Relaxed structures: Mg4GeSiO8

One point defect at a time was put into Mg4GeSiO8: O vacancy (site 3 of 4); Si-on-Mg antisite (site 1 of 2); Ge interstitial. The perfect cell has 28 atoms. Its lattice was held, and the atoms relaxed.

A neutral O vacancy (site 3 of 4) in Mg4GeSiO8 (P3m1), 28-atom cell, relaxed in PBEsol (VASP):
27
Lattice="5.9684 0 0 -2.9842 5.1688 0 0 0 9.7419" pbc="T T T"
Mg 0 0 0.01
Ge 2.984 1.723 0.337
O 1.632 0.942 1.231
O 4.336 0.942 1.231
O 2.984 3.284 1.231
O 0 3.446 1.27
Mg -1.445 2.612 2.433
Mg 1.445 2.612 2.433
Mg 0 5.114 2.433
O 0 1.954 3.78
O -1.292 4.192 3.78
O 1.292 4.192 3.78
Si 0 3.446 4.534
Mg 0 0 5.027
Ge 2.984 1.723 4.959
O 1.631 0.942 5.99
O 4.337 0.942 5.99
O 2.984 3.285 5.99
O 0 3.446 6.159
Mg 2.984 0.015 7.236
Mg 1.505 2.577 7.236
Mg 4.463 2.577 7.236
O 2.984 1.723 8.358
O 0 1.936 8.678
O -1.307 4.201 8.678
O 1.307 4.201 8.678
Si 0 3.446 9.37

A neutral Si-on-Mg antisite (site 1 of 2) in Mg4GeSiO8 (P3m1), 28-atom cell, relaxed in PBEsol (VASP):
28
Lattice="5.9684 0 0 -2.9842 5.1688 0 0 0 9.7419" pbc="T T T"
Ge 2.984 1.93 0.253
O 1.73 0.982 1.173
O 4.238 0.982 1.173
O 0 3.153 1.155
O 2.984 3.458 1.169
Si 2.984 0.214 2.278
Mg -1.445 2.787 2.47
Mg 1.445 2.787 2.47
O 2.984 1.724 3.366
O 0 1.974 3.772
O -1.419 4.084 4.045
O 1.419 4.084 4.045
Si 0 3.435 4.584
Mg 2.984 5.134 4.953
Ge 2.984 1.756 5.147
O 1.63 0.929 5.979
O 4.339 0.929 5.979
O 2.984 3.275 6.09
O 0 3.404 6.223
Mg 1.479 2.547 7.248
Mg 4.49 2.547 7.248
Mg 0 5.121 7.26
O 2.984 1.685 8.297
O 0 1.842 8.574
O -1.307 4.128 8.655
O 1.307 4.128 8.655
Si 0 3.342 9.319
Mg 0 0.002 9.675

A neutral Ge interstitial in Mg4GeSiO8 (P3m1), 28-atom cell, relaxed in PBEsol (VASP):
29
Lattice="5.9684 0 0 -2.9842 5.1688 0 0 0 9.7419" pbc="T T T"
Ge 2.984 1.723 0.15
O 0 3.446 1.276
O 1.374 0.793 1.363
O 4.595 0.793 1.363
O 2.984 3.583 1.363
Ge 0 0 2.439
Mg -1.483 2.59 2.422
Mg 1.483 2.59 2.422
Mg 0 5.158 2.422
O 2.984 1.723 3.436
O 0 1.983 3.853
O -1.267 4.177 3.853
O 1.267 4.177 3.853
Si 0 3.446 4.575
Mg 0 0 5.016
Ge 2.984 1.723 5.16
O 1.603 0.925 5.97
O 4.366 0.925 5.97
O 2.984 3.318 5.97
O 0 3.446 6.203
Mg -1.476 2.594 7.25
Mg 1.476 2.594 7.25
Mg 0 5.151 7.25
O 2.984 1.723 8.09
O 0 1.946 8.651
O -1.299 4.196 8.651
O 1.299 4.196 8.651
Si 0 3.446 9.388
Mg 0 0 9.523
